Relaxed structures: La26As13Te12Br

A second Br atom was put on Te sites at different distances from the first, in Br-doped La2AsTe. All runs used one cell of 52 atoms, in which the atoms and the lattice relaxed.

La26As13Te12Br (R3), relaxed in r2SCAN:
{"group": "R3", "cell": {"a": 15.758, "c": 23.294}, "sites": [["As", "3a", 0, 0, 0.5943], ["As", "9b", 0.0253, 0.5897, 0.2589], ["As", "9b", 0.0514, 0.1796, 0.9256], ["As", "9b", 0.1031, 0.3588, 0.2588], ["As", "9b", 0.1793, 0.1277, 0.259], ["Br", "3a", 0, 0, 0.7632], ["La", "3a", 0, 0, 0.1876], ["La", "3a", 0, 0, 0.9994], ["La", "9b", 0.0254, 0.5897, 0.6663], ["La", "9b", 0.0258, 0.5902, 0.8543], ["La", "9b", 0.0511, 0.179, 0.5216], ["La", "9b", 0.0519, 0.1799, 0.333], ["La", "9b", 0.102, 0.3586, 0.6661], ["La", "9b", 0.1021, 0.3588, 0.8545], ["La", "9b", 0.1806, 0.129, 0.8558], ["La", "9b", 0.181, 0.1296, 0.6653], ["Te", "9b", 0.0282, 0.5902, 0.428], ["Te", "9b", 0.0514, 0.1798, 0.0945], ["Te", "9b", 0.1048, 0.3612, 0.4281], ["Te", "9b", 0.1795, 0.1279, 0.4281]]}

La26As13Te12Br (R3), relaxed in PBEsol:
{"group": "R3", "cell": {"a": 15.487, "c": 23.018}, "sites": [["As", "3a", 0, 0, 0.594], ["As", "9b", 0.0253, 0.5895, 0.2591], ["As", "9b", 0.0513, 0.1796, 0.9258], ["As", "9b", 0.1035, 0.3592, 0.2592], ["As", "9b", 0.1794, 0.1278, 0.2592], ["Br", "3a", 0, 0, 0.7625], ["La", "3a", 0, 0, 0.0001], ["La", "3a", 0, 0, 0.1872], ["La", "9b", 0.0256, 0.5899, 0.6668], ["La", "9b", 0.0258, 0.5903, 0.8538], ["La", "9b", 0.0511, 0.1791, 0.5208], ["La", "9b", 0.0519, 0.1799, 0.3335], ["La", "9b", 0.102, 0.3589, 0.8541], ["La", "9b", 0.102, 0.3587, 0.6667], ["La", "9b", 0.1801, 0.1286, 0.8549], ["La", "9b", 0.1802, 0.1293, 0.6662], ["Te", "9b", 0.0276, 0.59, 0.4278], ["Te", "9b", 0.0515, 0.1797, 0.0944], ["Te", "9b", 0.1045, 0.3608, 0.4278], ["Te", "9b", 0.1796, 0.128, 0.4278]]}

La26As13Te11Br2 (P1), close pair, relaxed in r2SCAN:
52
Lattice="-6.5452 -6.3003 7.7681 8.7226 -2.5168 7.7671 -2.1786 8.8162 7.7672" pbc="T T T"
La -0.001 0.007 0.019
Br -2.162 -3.736 5.52
Br -0.016 -0.043 5.522
Te 4.33 0 5.561
Te -2.156 3.747 5.567
La -4.379 -2.498 7.804
La 0.006 -2.532 7.816
La 4.35 -2.519 7.781
La -2.19 1.272 7.806
La 2.205 1.26 7.803
La 0.01 5.035 7.783
As -6.544 -3.77 9.507
As -2.185 -3.785 9.458
As 2.169 -3.78 9.503
As 6.537 -3.776 9.504
As -4.364 0.012 9.508
As 0.009 -0.005 9.461
As 4.372 0.004 9.505
As -2.181 3.783 9.507
As 2.191 3.768 9.507
As -0.001 7.553 9.506
La -4.343 -5.028 11.119
La 4.339 -5.024 11.124
La -2.175 -1.264 11.141
La 6.537 -1.251 11.127
La -4.362 2.508 11.133
La -2.17 6.292 11.099
La -0.013 -5.041 11.154
La -6.537 -1.257 11.163
La 2.181 -1.26 11.153
La -0.003 2.508 11.15
La 4.37 2.518 11.168
La 2.173 6.289 11.163
Te 2.211 -6.286 13.332
Te -4.372 -2.558 13.328
Te 0.002 -2.516 13.326
Te 4.424 -2.546 13.329
Te -6.524 1.287 13.335
Te -2.205 1.277 13.327
Te 2.176 1.259 13.332
Te 4.359 5.04 13.338
Te -0.063 5.062 13.328
La 0.004 -5.033 15.546
La -2.189 -1.265 15.546
La 2.187 -1.259 15.546
La -0.015 2.519 15.548
La -4.365 2.49 15.571
La 4.361 2.518 15.551
As -0.001 -2.514 17.27
As -2.189 1.247 17.275
As 2.173 1.261 17.27
La -0.003 0.005 18.931

La26As13Te11Br2 (P1), close pair, relaxed in PBEsol:
52
Lattice="-6.4293 -6.1895 7.6766 8.5685 -2.4724 7.676 -2.1397 8.6604 7.6755" pbc="T T T"
Br -2.13 -3.676 5.471
Br -0.013 -0.036 5.473
Te 4.261 -0.003 5.5
Te -2.119 3.689 5.504
La -4.294 -2.457 7.69
La -0.003 -2.486 7.695
La 4.274 -2.478 7.675
La 8.566 -2.466 7.679
La -2.14 1.25 7.691
La 2.159 1.23 7.688
La 0.009 4.95 7.677
As -6.422 -3.703 9.386
As -2.149 -3.717 9.354
As 2.126 -3.712 9.383
As 6.422 -3.71 9.387
As -4.277 0.014 9.388
As 0.007 -0.011 9.352
As 4.294 -0.001 9.387
As -2.14 3.718 9.39
As 2.149 3.696 9.385
As -0.003 7.421 9.389
La -0.013 -4.952 11.039
La -4.274 -4.944 11.016
La 4.266 -4.938 11.014
La -6.419 -1.232 11.041
La -2.137 -1.242 11.033
La 2.144 -1.239 11.039
La 6.43 -1.229 11.017
La -4.285 2.471 11.022
La -0.001 2.461 11.035
La 4.292 2.473 11.046
La -2.137 6.184 11
La 2.136 6.175 11.041
Te 2.167 -6.176 13.18
Te -4.292 -2.509 13.177
Te 0.003 -2.473 13.176
Te 4.34 -2.494 13.176
Te 2.14 1.237 13.18
Te -6.413 1.259 13.18
Te -2.166 1.251 13.176
Te -0.052 4.966 13.175
Te 4.283 4.95 13.183
La 0.003 -4.947 15.349
La -2.149 -1.243 15.349
La 2.151 -1.237 15.349
La -0.012 2.472 15.35
La -4.292 2.458 15.366
La 4.286 2.474 15.353
As 0.001 -2.471 17.059
As -2.155 1.23 17.061
As 2.137 1.239 17.06
La -0.005 0.005 18.717

La26As13Te11Br2 (P1), far pair, relaxed in r2SCAN:
52
Lattice="-6.5436 -6.298 7.7671 8.724 -2.5185 7.767 -2.1804 8.8159 7.7667" pbc="T T T"
La -0.016 0.016 0.038
Br -0.002 -0.003 5.517
Te -2.174 -3.779 5.561
Te 4.322 0 5.561
Te -2.147 3.781 5.563
La -0.007 -2.551 7.8
La -4.356 -2.516 7.784
La 4.363 -2.519 7.781
La -2.194 1.277 7.801
La 2.195 1.27 7.8
La 0.002 5.012 7.802
As -6.546 -3.774 9.505
As -2.176 -3.789 9.507
As 2.177 -3.779 9.505
As 6.543 -3.769 9.507
As -4.36 0.01 9.507
As 0 -0.007 9.455
As 4.36 0.003 9.503
As -2.184 3.78 9.506
As 2.18 3.769 9.508
As 0.003 7.556 9.457
La -4.348 -5.037 11.119
La -6.536 -1.278 11.127
La -2.18 -1.262 11.149
La 6.527 -1.244 11.132
La -4.35 2.535 11.132
La -2.175 6.286 11.12
La 2.172 6.294 11.149
La 0 -5.045 11.166
La 4.366 -5.032 11.157
La 2.176 -1.257 11.155
La -0.004 2.508 11.153
La 4.366 2.523 11.161
Te 2.201 -6.324 13.334
Te -4.393 -2.53 13.326
Te 0.002 -2.522 13.331
Te 4.4 -2.511 13.332
Br -6.538 1.259 13.289
Te -2.22 1.251 13.327
Te 2.176 1.266 13.331
Te 4.394 5.043 13.332
Te -0.02 5.063 13.326
La -0.003 -5.039 15.546
La -2.188 -1.273 15.547
La 2.189 -1.256 15.549
La -0.01 2.525 15.545
La 4.361 2.524 15.549
La -4.339 2.524 15.566
As 0.005 -2.516 17.27
As -2.177 1.252 17.27
As 2.174 1.263 17.27
La -0.015 0.007 18.9

La26As13Te11Br2 (P1), far pair, relaxed in PBEsol:
52
Lattice="-6.4283 -6.1868 7.6757 8.5702 -2.4741 7.6755 -2.142 8.6603 7.6753" pbc="T T T"
La -0.006 0.013 0.015
Te -2.138 -3.714 5.5
Br -0.002 -0.002 5.469
Te 4.255 -0.001 5.5
Te -2.115 3.716 5.5
La -4.281 -2.47 7.677
La -0.01 -2.495 7.686
La 4.287 -2.476 7.675
La 2.15 1.24 7.686
La -2.147 1.254 7.687
La -0.001 4.936 7.688
As -0.001 -0.006 9.349
As -6.428 -3.707 9.388
As -2.141 -3.726 9.387
As 2.134 -3.71 9.383
As 6.434 -3.701 9.386
As -4.277 0.011 9.386
As 4.285 0.001 9.386
As -2.145 3.716 9.389
As 2.136 3.701 9.384
As 0.002 7.422 9.352
La -4.278 -4.952 11.016
La 0 -4.956 11.045
La 4.288 -4.94 11.035
La -6.419 -1.244 11.017
La -2.141 -1.243 11.034
La 2.138 -1.236 11.039
La 6.42 -1.225 11.021
La -4.279 2.486 11.021
La -0.005 2.465 11.039
La 4.285 2.478 11.04
La -2.138 6.183 11.017
La 2.135 6.179 11.034
Br -6.423 1.237 13.149
Te 2.159 -6.207 13.179
Te -4.312 -2.486 13.175
Te 0.003 -2.478 13.179
Te 4.318 -2.466 13.179
Te -2.175 1.228 13.175
Te 2.139 1.244 13.179
Te -0.017 4.968 13.175
Te 4.312 4.955 13.179
La -0.002 -4.952 15.349
La -2.148 -1.251 15.35
La -0.01 2.478 15.348
La 2.15 -1.234 15.351
La -4.271 2.473 15.361
La 4.284 2.48 15.351
As 0.005 -2.474 17.06
As -2.141 1.228 17.061
As 2.137 1.242 17.06
La -0.008 0.004 18.696
